Computed properties of ScNi4Co (F-43m)

This crystal was modelled from ScNi4Cu (F-43m) by replacing Cu by Co.

PBEsol: plane-wave DFT (VASP), gave the structure
SevenNet-l3i5: machine-learned potential, relaxed for itself
r2SCAN: meta-GGA DFT (VASP), relaxed for itself
OFR2: meta-GGA DFT (VASP), relaxed for itself

Computing times, on virtual CPUs of a shared AMD EPYC server
Method | k-points | One run
PBEsol (VASP) | 9×9×9 | 1.9 min on 1 CPU
r2SCAN (VASP) | 9×9×9 | 5.3 min on 2 CPUs
OFR2 (VASP) | 9×9×9 | 5.1 min on 2 CPUs
SevenNet-l3i5 | n/a | under 1 s on 1 CPU
One run is the wall time to compute the 6-atom cell from scratch, at fixed geometry with those k-points, plus any analysis of its bands, orbitals and charges, which differs between methods.

OFR2 is an orbital-free form of r2SCAN, made for metals, which takes the density's Laplacian in place of the kinetic energy density. The density of states is a broadened average over interpolated bands, and can be 20% or more from the value at the Fermi level itself. Bulk ScNi4Co was computed with parallel spins. At its relaxed geometry under PBEsol, the lower of two antiparallel starts ends about 50 meV per magnetic atom higher, and no other order was tried.

The crystal is cubic (F-43m). Its primitive cell in JSON:
{"lattice_angstrom": [[0.0, 3.3033, 3.3033], [3.3033, 0.0, 3.3033], [3.3033, 3.3033, 0.0]], "species": ["Sc", "Ni", "Ni", "Ni", "Ni", "Co"], "fractional": [[0.0, 0.0, 0.0], [0.3757, 0.873, 0.3757], [0.3757, 0.3757, 0.873], [0.3757, 0.3757, 0.3757], [0.873, 0.3757, 0.3757], [0.75, 0.75, 0.75]]}

Property | PBEsol | SevenNet-l3i5 | r2SCAN | OFR2
Formation energy (eV/atom) | −0.192 | −0.262 | −0.227 | −0.216
Spin moment per atom (μB) | 0.50 | n/a | 0.55 | 0.49
Volume per atom (Å³) | 12.01 | 12.48 | 12.31 | 12.09
Bulk modulus (GPa) | n/a | 176 | n/a | n/a
Density of states at E_F (states/eV per atom) | 1.59 | n/a | 0.93 | 1.19

It has no band gap in PBEsol, and the states at the Fermi level are mainly Ni d and Co d. The hybrid HSE06 in the program VASP has no result, as it failed a test of convergence.

At 0 K, SevenNet-l3i5 finds no imaginary vibration in a supercell of 48 atoms.